Relaxed structures: MoO3

The amount of Mn in MoO3 was varied, by putting it in place of one Mo atom in cells of 32 and 16 atoms. In each cell the atoms and the lattice relaxed.

Mn substituting for Mo in MoO3 (Pnma), 12.5% Mn, spin-polarized, relaxed in r2SCAN+rVV10:
32
Lattice="-0.0045 3.6594 3.9159 -0.0045 -3.6594 3.9159 13.6012 0 -0.0178" pbc="T T T"
Mo 8.241 0.915 1.643
O 12.424 -0.914 1.845
O 9.897 0.915 1.833
O 1.108 0.915 1.886
O 7.692 -0.917 1.953
O 5.888 0.915 1.96
O 3.676 -0.884 2.079
Mo 5.338 -0.914 2.258
Mo 12.242 -0.924 3.57
Mo 12.242 2.754 3.57
O 8.026 -2.745 3.828
O 10.58 -0.95 3.775
O 8.007 0.915 3.828
O 10.58 2.779 3.775
O 12.803 -2.745 3.88
O 12.763 0.915 3.884
O 2.885 -2.745 3.997
O 0.917 -0.916 3.965
O 5.548 -0.939 3.987
O 0.917 2.746 3.965
O 5.548 2.769 3.987
O 3.069 0.915 4.068
Mn 1.357 -2.745 4.209
Mo 1.411 0.915 4.331
Mo 8.24 0.915 5.554
O 9.9 0.915 5.709
O 12.419 -0.916 5.761
O 5.855 0.915 5.846
O 7.688 -0.913 5.869
O 3.671 -0.946 5.995
O 1.212 0.915 6.042
Mo 5.333 -0.916 6.174

Mn substituting for Mo in MoO3 (Pnma), 12.5% Mn, spin-polarized, relaxed in rVV10:
32
Lattice="-0.0028 3.6962 3.953 -0.0028 -3.6962 3.953 13.9617 0 -0.0117" pbc="T T T"
Mo 8.465 0.924 1.672
O 10.146 0.924 1.841
O 12.753 -0.916 1.871
O 1.126 0.924 1.901
O 7.905 -0.926 1.978
O 6.04 0.924 1.984
O 3.793 -0.899 2.104
Mo 5.479 -0.924 2.272
Mo 12.56 -0.931 3.62
Mo 12.56 2.779 3.62
O 10.874 -0.94 3.812
O 10.874 2.788 3.812
O 8.234 -2.772 3.872
O 13.114 -2.772 3.919
O 8.233 0.924 3.871
O 13.104 0.924 3.938
O 2.964 -2.772 4.041
O 5.7 -0.951 4.024
O 0.946 -0.924 3.988
O 0.946 2.772 3.988
O 5.7 2.799 4.024
O 3.131 0.924 4.105
Mn 1.408 -2.772 4.244
Mo 1.451 0.924 4.364
Mo 8.467 0.924 5.623
O 12.751 -0.933 5.824
O 10.15 0.924 5.78
O 7.902 -0.922 5.931
O 6.012 0.924 5.898
O 3.791 -0.949 6.057
O 1.242 0.924 6.099
Mo 5.476 -0.924 6.225

Mn substituting for Mo in MoO3 (Pnma), 25% Mn, spin-polarized, relaxed in r2SCAN+rVV10:
16
Lattice="0 3.6437 0 -0.0144 0 3.9533 13.3976 0 -0.0581" pbc="T T T"
O 5.432 2.733 0.046
O 2.822 0.911 0.078
O 0.911 2.733 0.112
Mn 1.308 0.911 0.416
Mo 8.132 0.911 1.616
O 9.788 0.911 1.808
O 12.257 2.733 1.819
O 5.768 0.911 1.94
O 7.573 2.733 1.947
O 1.125 0.911 1.994
O 3.567 2.733 2.072
Mo 5.227 2.733 2.271
Mo 12.117 2.733 3.538
O 7.909 0.911 3.843
O 10.456 2.733 3.791
O 12.673 0.911 3.87

Mn substituting for Mo in MoO3 (Pnma), 25% Mn, spin-polarized, relaxed in rVV10:
16
Lattice="0 3.68 0 -0.0109 0 3.9925 13.7124 0 -0.0455" pbc="T T T"
O 2.895 0.92 0.085
O 0.942 2.76 0.087
O 5.555 2.76 0.05
Mn 1.349 0.92 0.419
Mo 8.326 0.92 1.648
O 10.006 0.92 1.832
O 12.555 2.76 1.852
O 1.154 0.92 2.016
O 5.896 0.92 1.963
O 7.757 2.76 1.977
O 3.658 2.76 2.102
Mo 5.341 2.76 2.292
Mo 12.4 2.76 3.596
O 10.716 2.76 3.836
O 8.098 0.92 3.892
O 12.966 0.92 3.927
